Relaxed structures: Pb3SnS4

Biaxial strain was applied to Pb3SnS4 in the (0001) plane. Positive strain is tensile. Indices refer to the conventional cell of the ordered crystal (R-3m). On the cubic axes of the simpler crystal in which Sn and Pb aren't told apart, (0001) is of the type {111}. The atoms and the rest of the lattice relaxed, so that the only stress is the imposed one.

Pb3SnS4 (R-3m), relaxed in vdW-DF-cx (VASP):
{"group": "R-3m", "cell": {"a": 4.155, "c": 40.722}, "sites": [["Pb", "3b", 0, 0, 0.5], ["Pb", "6c", 0, 0, 0.2511], ["S", "6c", 0, 0, 0.1244], ["S", "6c", 0, 0, 0.373], ["Sn", "3a", 0, 0, 0]]}

Pb3SnS4 (R-3m), relaxed in HISS (our DFT code):
{"group": "R-3m", "cell": {"a": 4.181, "c": 41.003}, "sites": [["Pb", "3b", 0, 0, 0.5], ["Pb", "6c", 0, 0, 0.251], ["S", "6c", 0, 0, 0.1245], ["S", "6c", 0, 0, 0.3733], ["Sn", "3a", 0, 0, 0]]}

Pb3SnS4 (R-3m), relaxed in LDA (CP2K):
{"group": "R-3m", "cell": {"a": 4.086, "c": 40.054}, "sites": [["Pb", "3b", 0, 0, 0.5], ["Pb", "6c", 0, 0, 0.2508], ["S", "6c", 0, 0, 0.1246], ["S", "6c", 0, 0, 0.3734], ["Sn", "3a", 0, 0, 0]]}

Pb3SnS4 (R-3m), -1.2% biaxial strain in the (0001) plane, relaxed in r2SCAN (our DFT code):
{"group": "R-3m", "cell": {"a": 4.146, "c": 41.629}, "sites": [["Pb", "3b", 0, 0, 0.5], ["Pb", "6c", 0, 0, 0.2511], ["S", "6c", 0, 0, 0.1244], ["S", "6c", 0, 0, 0.373], ["Sn", "3a", 0, 0, 0]]}

Pb3SnS4 (R-3m), -1.2% biaxial strain in the (0001) plane, relaxed in PBEsol (our DFT code):
{"group": "R-3m", "cell": {"a": 4.095, "c": 41.14}, "sites": [["Pb", "3b", 0, 0, 0.5], ["Pb", "6c", 0, 0, 0.2512], ["S", "6c", 0, 0, 0.1244], ["S", "6c", 0, 0, 0.3729], ["Sn", "3a", 0, 0, 0]]}

Pb3SnS4 (R-3m), -1.2% biaxial strain in the (0001) plane, relaxed in HSE06 (our DFT code):
{"group": "R-3m", "cell": {"a": 4.143, "c": 41.592}, "sites": [["Pb", "3b", 0, 0, 0.5], ["Pb", "6c", 0, 0, 0.2511], ["S", "6c", 0, 0, 0.1244], ["S", "6c", 0, 0, 0.3731], ["Sn", "3a", 0, 0, 0]]}

Pb3SnS4 (R-3m), -1.2% biaxial strain in the (0001) plane, relaxed in HISS (our DFT code):
{"group": "R-3m", "cell": {"a": 4.131, "c": 41.48}, "sites": [["Pb", "3b", 0, 0, 0.5], ["Pb", "6c", 0, 0, 0.251], ["S", "6c", 0, 0, 0.1245], ["S", "6c", 0, 0, 0.3732], ["Sn", "3a", 0, 0, 0]]}

Pb3SnS4 (R-3m), -1.2% biaxial strain in the (0001) plane, relaxed in LDA (CP2K):
{"group": "R-3m", "cell": {"a": 4.038, "c": 40.547}, "sites": [["Pb", "3b", 0, 0, 0.5], ["Pb", "6c", 0, 0, 0.2508], ["S", "6c", 0, 0, 0.1245], ["S", "6c", 0, 0, 0.3733], ["Sn", "3a", 0, 0, 0]]}

Pb3SnS4 (R-3m), +1.2% biaxial strain in the (0001) plane, relaxed in r2SCAN (our DFT code):
{"group": "R-3m", "cell": {"a": 4.246, "c": 40.617}, "sites": [["Pb", "3b", 0, 0, 0.5], ["Pb", "6c", 0, 0, 0.2511], ["S", "6c", 0, 0, 0.1244], ["S", "6c", 0, 0, 0.3731], ["Sn", "3a", 0, 0, 0]]}

Pb3SnS4 (R-3m), +1.2% biaxial strain in the (0001) plane, relaxed in PBEsol (our DFT code):
{"group": "R-3m", "cell": {"a": 4.194, "c": 40.094}, "sites": [["Pb", "3b", 0, 0, 0.5], ["Pb", "6c", 0, 0, 0.2512], ["S", "6c", 0, 0, 0.1244], ["S", "6c", 0, 0, 0.373], ["Sn", "3a", 0, 0, 0]]}

Pb3SnS4 (R-3m), +1.2% biaxial strain in the (0001) plane, relaxed in HSE06 (our DFT code):
{"group": "R-3m", "cell": {"a": 4.243, "c": 40.623}, "sites": [["Pb", "3b", 0, 0, 0.5], ["Pb", "6c", 0, 0, 0.2511], ["S", "6c", 0, 0, 0.1245], ["S", "6c", 0, 0, 0.3732], ["Sn", "3a", 0, 0, 0]]}

Pb3SnS4 (R-3m), +1.2% biaxial strain in the (0001) plane, relaxed in HISS (our DFT code):
{"group": "R-3m", "cell": {"a": 4.231, "c": 40.518}, "sites": [["Pb", "3b", 0, 0, 0.5], ["Pb", "6c", 0, 0, 0.251], ["S", "6c", 0, 0, 0.1245], ["S", "6c", 0, 0, 0.3733], ["Sn", "3a", 0, 0, 0]]}

Pb3SnS4 (R-3m), +1.2% biaxial strain in the (0001) plane, relaxed in LDA (CP2K):
{"group": "R-3m", "cell": {"a": 4.136, "c": 39.551}, "sites": [["Pb", "3b", 0, 0, 0.5], ["Pb", "6c", 0, 0, 0.2508], ["S", "6c", 0, 0, 0.1246], ["S", "6c", 0, 0, 0.3734], ["Sn", "3a", 0, 0, 0]]}

Pb3SnS4 (R-3m), +2.4% biaxial strain in the (0001) plane, relaxed in r2SCAN (our DFT code):
{"group": "R-3m", "cell": {"a": 4.297, "c": 40.103}, "sites": [["Pb", "3b", 0, 0, 0.5], ["Pb", "6c", 0, 0, 0.2511], ["S", "6c", 0, 0, 0.1244], ["S", "6c", 0, 0, 0.3731], ["Sn", "3a", 0, 0, 0]]}

Pb3SnS4 (R-3m), +2.4% biaxial strain in the (0001) plane, relaxed in PBEsol (our DFT code):
{"group": "R-3m", "cell": {"a": 4.244, "c": 39.557}, "sites": [["Pb", "3b", 0, 0, 0.5], ["Pb", "6c", 0, 0, 0.2512], ["S", "6c", 0, 0, 0.1244], ["S", "6c", 0, 0, 0.373], ["Sn", "3a", 0, 0, 0]]}

Pb3SnS4 (R-3m), +2.4% biaxial strain in the (0001) plane, relaxed in vdW-DF-cx (VASP):
{"group": "R-3m", "cell": {"a": 4.255, "c": 39.61}, "sites": [["Pb", "3b", 0, 0, 0.5], ["Pb", "6c", 0, 0, 0.2511], ["S", "6c", 0, 0, 0.1244], ["S", "6c", 0, 0, 0.3731], ["Sn", "3a", 0, 0, 0]]}

Pb3SnS4 (R-3m), +2.4% biaxial strain in the (0001) plane, relaxed in BEEF-vdW (VASP):
{"group": "R-3m", "cell": {"a": 4.359, "c": 40.747}, "sites": [["Pb", "3b", 0, 0, 0.5], ["Pb", "6c", 0, 0, 0.251], ["S", "6c", 0, 0, 0.1245], ["S", "6c", 0, 0, 0.3734], ["Sn", "3a", 0, 0, 0]]}

Pb3SnS4 (R-3m), +2.4% biaxial strain in the (0001) plane, relaxed in HSE06 (our DFT code):
{"group": "R-3m", "cell": {"a": 4.294, "c": 40.131}, "sites": [["Pb", "3b", 0, 0, 0.5], ["Pb", "6c", 0, 0, 0.2511], ["S", "6c", 0, 0, 0.1245], ["S", "6c", 0, 0, 0.3732], ["Sn", "3a", 0, 0, 0]]}

Pb3SnS4 (R-3m), +2.4% biaxial strain in the (0001) plane, relaxed in HISS (our DFT code):
{"group": "R-3m", "cell": {"a": 4.282, "c": 40.03}, "sites": [["Pb", "3b", 0, 0, 0.5], ["Pb", "6c", 0, 0, 0.251], ["S", "6c", 0, 0, 0.1245], ["S", "6c", 0, 0, 0.3733], ["Sn", "3a", 0, 0, 0]]}

Pb3SnS4 (R-3m), +2.4% biaxial strain in the (0001) plane, relaxed in LDA (CP2K):
{"group": "R-3m", "cell": {"a": 4.185, "c": 39.046}, "sites": [["Pb", "3b", 0, 0, 0.5], ["Pb", "6c", 0, 0, 0.2508], ["S", "6c", 0, 0, 0.1246], ["S", "6c", 0, 0, 0.3735], ["Sn", "3a", 0, 0, 0]]}

Pb3SnS4 (R-3m), +2.4% biaxial strain in the (0001) plane, other dimensions held, relaxed in r2SCAN (our DFT code):
{"group": "R-3m", "cell": {"a": 4.297, "c": 41.125}, "sites": [["Pb", "3b", 0, 0, 0.5], ["Pb", "6c", 0, 0, 0.2511], ["S", "6c", 0, 0, 0.1244], ["S", "6c", 0, 0, 0.3732], ["Sn", "3a", 0, 0, 0]]}

Pb3SnS4 (R-3m), +2.4% biaxial strain in the (0001) plane, other dimensions held, relaxed in PBEsol (our DFT code):
{"group": "R-3m", "cell": {"a": 4.244, "c": 40.618}, "sites": [["Pb", "3b", 0, 0, 0.5], ["Pb", "6c", 0, 0, 0.2511], ["S", "6c", 0, 0, 0.1244], ["S", "6c", 0, 0, 0.3731], ["Sn", "3a", 0, 0, 0]]}

Pb3SnS4 (R-3m), +2.4% biaxial strain in the (0001) plane, other dimensions held, relaxed in HSE06 (our DFT code):
{"group": "R-3m", "cell": {"a": 4.294, "c": 41.108}, "sites": [["Pb", "3b", 0, 0, 0.5], ["Pb", "6c", 0, 0, 0.251], ["S", "6c", 0, 0, 0.1245], ["S", "6c", 0, 0, 0.3733], ["Sn", "3a", 0, 0, 0]]}

Pb3SnS4 (R-3m), +2.4% biaxial strain in the (0001) plane, other dimensions held, relaxed in HISS (our DFT code):
{"group": "R-3m", "cell": {"a": 4.282, "c": 40.999}, "sites": [["Pb", "3b", 0, 0, 0.5], ["Pb", "6c", 0, 0, 0.2509], ["S", "6c", 0, 0, 0.1245], ["S", "6c", 0, 0, 0.3734], ["Sn", "3a", 0, 0, 0]]}

Pb3SnS4 (R-3m), +2.4% biaxial strain in the (0001) plane, other dimensions held, relaxed in LDA (CP2K):
{"group": "R-3m", "cell": {"a": 4.185, "c": 40.052}, "sites": [["Pb", "3b", 0, 0, 0.5], ["Pb", "6c", 0, 0, 0.2507], ["S", "6c", 0, 0, 0.1246], ["S", "6c", 0, 0, 0.3735], ["Sn", "3a", 0, 0, 0]]}
